Relaxed structures: TiTaMo2

In TiTaMo2, every Mo atom was replaced by Cu or Nb. Each began in the structure of TiTaMo2, and the atoms and the lattice relaxed within its symmetry.

TiTaMo2 (Fm-3m), relaxed in r2SCAN:
{"group": "Fm-3m", "cell": {"a": 6.375}, "sites": [["Mo", "8c", 0.25, 0.25, 0.25], ["Ta", "4a", 0, 0, 0], ["Ti", "4b", 0, 0, 0.5]]}

TiTaMo2 (Fm-3m), relaxed in r2SCAN+SOC:
{"group": "Fm-3m", "cell": {"a": 6.374}, "sites": [["Mo", "8c", 0.25, 0.25, 0.25], ["Ta", "4a", 0, 0, 0], ["Ti", "4b", 0, 0, 0.5]]}

TiTaCu2 (Fm-3m), unstable to distortion according to a learned potential, relaxed in r2SCAN:
{"group": "Fm-3m", "cell": {"a": 6.147}, "sites": [["Cu", "8c", 0.25, 0.25, 0.25], ["Ta", "4a", 0, 0, 0], ["Ti", "4b", 0, 0, 0.5]]}

TiTaCu2 (Fm-3m), unstable to distortion according to a learned potential, relaxed in r2SCAN+SOC:
{"group": "Fm-3m", "cell": {"a": 6.146}, "sites": [["Cu", "8c", 0.25, 0.25, 0.25], ["Ta", "4a", 0, 0, 0], ["Ti", "4b", 0, 0, 0.5]]}

TiTaNb2 (Fm-3m), relaxed in r2SCAN+SOC:
{"group": "Fm-3m", "cell": {"a": 6.573}, "sites": [["Nb", "8c", 0.25, 0.25, 0.25], ["Ta", "4a", 0, 0, 0], ["Ti", "4b", 0, 0, 0.5]]}

TiTaCu2 (Fm-3m), held on the lattice of TiTaMo2, relaxed in r2SCAN:
{"group": "Fm-3m", "cell": {"a": 6.375}, "sites": [["Cu", "8c", 0.25, 0.25, 0.25], ["Ta", "4a", 0, 0, 0], ["Ti", "4b", 0, 0, 0.5]]}

TiTaCu2 (Fm-3m), held on the lattice of TiTaMo2, relaxed in PBEsol:
{"group": "Fm-3m", "cell": {"a": 6.327}, "sites": [["Cu", "8c", 0.25, 0.25, 0.25], ["Ta", "4a", 0, 0, 0], ["Ti", "4b", 0, 0, 0.5]]}

TiTaCu2 (Fm-3m), held on the lattice of TiTaMo2, relaxed in r2SCAN+SOC:
{"group": "Fm-3m", "cell": {"a": 6.374}, "sites": [["Cu", "8c", 0.25, 0.25, 0.25], ["Ta", "4a", 0, 0, 0], ["Ti", "4b", 0, 0, 0.5]]}
